Relaxed structures: Cu2CdSnS3Se

One point defect at a time was put into Cu2CdSnS3Se: S vacancy (site 1 of 2); Cu vacancy; S-on-Se antisite. The perfect cell has 32 atoms. Its lattice was held, and the atoms relaxed.

A neutral S vacancy (site 1 of 2) in Cu2CdSnS3Se (Cm), 32-atom cell, relaxed in r2SCAN:
31
Lattice="0 7.9868 0 -7.949 -3.9934 5.518 8.0171 -3.9934 5.5155" pbc="T T T"
Cd 2.394 0 2.611
Sn 1.965 3.993 2.621
Sn -1.945 0 2.742
Cd -1.935 3.993 2.66
Se 4.042 3.993 4.136
S -3.931 0 4.178
Se 0.163 0 4.197
S 0.101 3.993 4.191
Se -3.999 3.993 4.279
Cu 0.027 -2.104 5.47
Cu -3.931 -1.857 5.526
Cu -3.931 1.857 5.526
Cu 0.027 2.104 5.47
Cu 4.006 -2.428 5.935
Cu 4.006 2.428 5.935
S -1.941 -2.107 6.626
S -5.962 -1.921 6.624
S -5.962 1.921 6.624
S -1.941 2.107 6.626
S 6.076 -2.09 6.698
S 1.992 -1.937 6.681
S 1.992 1.937 6.681
S 6.076 2.09 6.698
Cd -1.798 0 7.995
Sn -2.494 -3.993 8.201
Sn 2.046 0 8.203
Cd 1.93 -3.993 8.254
Se -0.262 -3.993 9.7
S 0.114 0 9.694
Cu 0.078 -6.062 10.949
Cu 0.078 -1.925 10.949

A neutral S vacancy (site 1 of 2) in Cu2CdSnS3Se (Cm), 32-atom cell, relaxed in PBEsol:
31
Lattice="0 7.9169 0 -7.8762 -3.9584 5.4905 7.9409 -3.9584 5.484" pbc="T T T"
Cd 2.36 0 2.587
Cd -1.92 3.958 2.649
Sn 1.939 3.958 2.607
Sn -1.936 0 2.727
Se 4.022 3.958 4.12
S -3.916 0 4.185
Se 0.179 0 4.194
S 0.08 3.958 4.193
Se -3.946 3.958 4.285
Cu 0.027 -2.079 5.438
Cu 0.027 2.079 5.438
Cu -3.9 -1.845 5.499
Cu -3.9 1.845 5.499
Cu 3.972 -2.418 5.906
Cu 3.972 2.418 5.906
S -1.923 -2.077 6.578
S 6.024 -2.052 6.643
S -5.91 -1.919 6.567
S 1.967 -1.935 6.628
S -5.91 1.919 6.567
S 1.967 1.935 6.628
S -1.923 2.077 6.578
S 6.024 2.052 6.643
Cd -1.776 0 7.955
Sn -2.485 -3.958 8.161
Cd 1.926 -3.958 8.202
Sn 2.025 0 8.162
Se -0.244 -3.958 9.656
S 0.092 0 9.664
Cu 0.072 -6.009 10.891
Cu 0.072 -1.908 10.891

A neutral Cu vacancy in Cu2CdSnS3Se (Cm), 32-atom cell, relaxed in r2SCAN:
31
Lattice="0 7.9868 0 -7.949 -3.9934 5.518 8.0171 -3.9934 5.5155" pbc="T T T"
Cu -0.01 6.125 0.027
Cd 2.066 -0.043 2.61
Sn 1.942 4.024 2.647
Sn -2.04 -0.018 2.702
Cd -2.023 3.99 2.706
S -3.89 -0.004 4.223
S 4.083 0 4.201
S 0.055 3.992 4.218
Se -0.008 0.019 4.263
Se -4.059 3.87 4.342
Se 3.946 3.994 4.252
Cu -3.954 -1.944 5.416
Cu -7.94 -2.109 5.516
Cu 0.026 -2.094 5.509
Cu 4.028 -1.887 5.517
Cu 4.029 1.885 5.506
Cu 0.05 2.122 5.55
S -1.975 -2.058 6.676
S 6.024 -2.079 6.686
S -5.94 -1.926 6.672
S 2.021 -1.905 6.682
S -5.98 1.908 6.663
S 2.043 1.926 6.683
S -1.944 2.126 6.663
S 6.009 2.056 6.683
Cd -1.93 0.066 8.109
Sn -1.94 -4 8.181
Cd 2.15 -3.983 8.192
Sn 2.04 0.016 8.233
S 0.076 0.002 9.716
Se 0.034 -3.974 9.797

A neutral Cu vacancy in Cu2CdSnS3Se (Cm), 32-atom cell, relaxed in PBEsol:
31
Lattice="0 7.9169 0 -7.8762 -3.9584 5.4905 7.9409 -3.9584 5.484" pbc="T T T"
Cu -0.009 6.075 0.033
Cd 2.043 -0.047 2.587
Sn 1.921 3.988 2.625
Sn -2.024 -0.018 2.691
Cd -2.012 3.956 2.702
S -3.868 0.005 4.233
S 4.023 0 4.191
S 0.04 3.96 4.215
Se 3.925 3.96 4.245
Se 0.013 0.022 4.259
Se -4.01 3.8 4.363
Cu -3.916 -1.939 5.377
Cu -7.869 -2.089 5.491
Cu 0.027 -2.073 5.483
Cu 3.989 -1.869 5.488
Cu 3.991 1.868 5.476
Cu 0.048 2.106 5.527
S -1.96 -2.017 6.615
S 5.966 -2.041 6.633
S -5.88 -1.928 6.61
S 2.003 -1.905 6.63
S -5.904 1.904 6.589
S 2.026 1.925 6.633
S 5.951 2.017 6.633
S -1.946 2.103 6.59
Sn -1.926 -3.959 8.133
Cd -1.915 0.077 8.057
Cd 2.131 -3.949 8.151
Sn 2.021 0.014 8.198
S 0.047 0.003 9.682
Se 0.044 -3.939 9.765

A neutral S-on-Se antisite in Cu2CdSnS3Se (Cm), 32-atom cell, relaxed in r2SCAN:
32
Lattice="0 7.9868 0 -7.949 -3.9934 5.518 8.0171 -3.9934 5.5155" pbc="T T T"
Cu 0.011 1.883 0.009
Cu 0.011 6.104 0.009
Sn -1.988 0 2.722
Cd 2.003 0 2.722
Cd -1.94 3.993 2.666
Sn 1.976 3.993 2.692
S -3.925 0 4.218
S -0.062 0 4.236
S 4.075 0 4.216
S 0.077 3.993 4.228
Se -4.032 3.993 4.275
Se 3.973 3.993 4.278
Cu 0.028 -2.001 5.43
Cu 0.028 2.001 5.43
Cu -3.967 -1.88 5.539
Cu 4.044 -1.88 5.54
Cu -3.967 1.88 5.539
Cu 4.044 1.88 5.54
S 2.013 -1.908 6.647
S 2.013 1.908 6.647
S -1.954 -2.065 6.651
S 6.036 -2.08 6.697
S -5.961 -1.936 6.705
S -5.961 1.936 6.705
S -1.954 2.065 6.651
S 6.036 2.08 6.697
Cd 2.088 -3.993 8.13
Sn -1.973 -3.993 8.175
Cd -1.91 0 8.156
Sn 2.005 0 8.186
S 0.103 0 9.727
Se 0.016 -3.993 9.78

A neutral S-on-Se antisite in Cu2CdSnS3Se (Cm), 32-atom cell, relaxed in PBEsol:
32
Lattice="0 7.9169 0 -7.8762 -3.9584 5.4905 7.9409 -3.9584 5.484" pbc="T T T"
Cu 0.009 1.869 0.008
Cu 0.009 6.048 0.008
Sn -1.971 0 2.709
Cd 1.981 0 2.707
Cd -1.919 3.958 2.652
Sn 1.956 3.958 2.676
S -3.91 0 4.219
S -0.044 0 4.238
S 4.017 0 4.215
S 0.059 3.958 4.229
Se -3.977 3.958 4.275
Se 3.954 3.958 4.274
Cu 0.028 -1.983 5.4
Cu 0.028 1.983 5.4
Cu -3.931 -1.866 5.509
Cu 4.003 -1.866 5.508
Cu -3.931 1.866 5.509
Cu 4.003 1.866 5.508
S -1.935 -2.029 6.595
S 5.978 -2.044 6.638
S -5.906 -1.938 6.649
S 1.993 -1.91 6.59
S -5.906 1.938 6.649
S 1.993 1.91 6.59
S -1.935 2.029 6.595
S 5.978 2.044 6.638
Sn -1.96 -3.958 8.132
Cd 2.066 -3.958 8.087
Cd -1.891 0 8.111
Sn 1.984 0 8.142
Se 0.029 -3.958 9.75
S 0.082 0 9.697
